Relaxed structures: MoTe2

Shear strain was applied to MoTe2 between [11-20] and [0001]. The strain is the decrease of the right angle between them, in hundredths of a radian. Only the atoms relaxed in the strained cells.

MoTe2 (P63/mmc), +1.2% shear strain between [11-20] and [0001], relaxed in r2SCAN+rVV10 (our DFT code):
{"group": "C2/c", "cell": {"a": 3.542, "b": 6.135, "c": 14.173, "beta": 90.69}, "sites": [["Mo", "4e", 0, 0.3328, 0.75], ["Te", "8f", 0.0056, 0.3338, 0.3766]]}

MoTe2 (P63/mmc), +1.2% shear strain between [11-20] and [0001], relaxed in rVV10 (our DFT code):
{"group": "C2/c", "cell": {"a": 3.598, "b": 6.233, "c": 14.223, "beta": 90.69}, "sites": [["Mo", "4e", 0, 0.333, 0.75], ["Te", "8f", 0.0056, 0.3337, 0.3783]]}

MoTe2 (P63/mmc), +1.2% shear strain between [11-20] and [0001], relaxed in vdW-DF-cx (SIESTA):
{"group": "C2/c", "cell": {"a": 3.539, "b": 6.13, "c": 13.896, "beta": 90.69}, "sites": [["Mo", "4e", 0, 0.3331, 0.75], ["Te", "8f", 0.0057, 0.3336, 0.3815]]}

MoTe2 (P63/mmc), +2.4% shear strain between [11-20] and [0001], relaxed in r2SCAN+rVV10 (our DFT code):
{"group": "C2/c", "cell": {"a": 3.542, "b": 6.135, "c": 14.174, "beta": 91.38}, "sites": [["Mo", "4e", 0, 0.332, 0.75], ["Te", "8f", 0.0112, 0.3346, 0.3766]]}

MoTe2 (P63/mmc), +2.4% shear strain between [11-20] and [0001], relaxed in rVV10 (our DFT code):
{"group": "C2/c", "cell": {"a": 3.599, "b": 6.233, "c": 14.223, "beta": 91.38}, "sites": [["Mo", "4e", 0, 0.3319, 0.75], ["Te", "8f", 0.0113, 0.3348, 0.3783]]}

MoTe2 (P63/mmc), +2.4% shear strain between [11-20] and [0001], relaxed in vdW-DF-cx (SIESTA):
{"group": "C2/c", "cell": {"a": 3.54, "b": 6.13, "c": 13.897, "beta": 91.38}, "sites": [["Mo", "4e", 0, 0.3327, 0.75], ["Te", "8f", 0.0112, 0.334, 0.3815]]}

MoTe2 (P63/mmc), +3.6% shear strain between [11-20] and [0001], relaxed in r2SCAN+rVV10 (our DFT code):
{"group": "C2/c", "cell": {"a": 3.542, "b": 6.135, "c": 14.175, "beta": 92.06}, "sites": [["Mo", "4e", 0, 0.3304, 0.75], ["Te", "8f", 0.0169, 0.3363, 0.3766]]}

MoTe2 (P63/mmc), +3.6% shear strain between [11-20] and [0001], relaxed in rVV10 (our DFT code):
{"group": "C2/c", "cell": {"a": 3.599, "b": 6.233, "c": 14.225, "beta": 92.06}, "sites": [["Mo", "4e", 0, 0.3303, 0.75], ["Te", "8f", 0.0169, 0.3364, 0.3783]]}

MoTe2 (P63/mmc), +3.6% shear strain between [11-20] and [0001], relaxed in LDA (Quantum ESPRESSO):
{"group": "C2/c", "cell": {"a": 3.486, "b": 6.037, "c": 13.745, "beta": 92.06}, "sites": [["Mo", "4e", 0, 0.3305, 0.75], ["Te", "8f", 0.0168, 0.3362, 0.3811]]}

MoTe2 (P63/mmc), +3.6% shear strain between [11-20] and [0001], relaxed in vdW-DF-cx (SIESTA):
{"group": "C2/c", "cell": {"a": 3.54, "b": 6.13, "c": 13.898, "beta": 92.06}, "sites": [["Mo", "4e", 0, 0.3296, 0.75], ["Te", "8f", 0.0169, 0.3371, 0.3815]]}
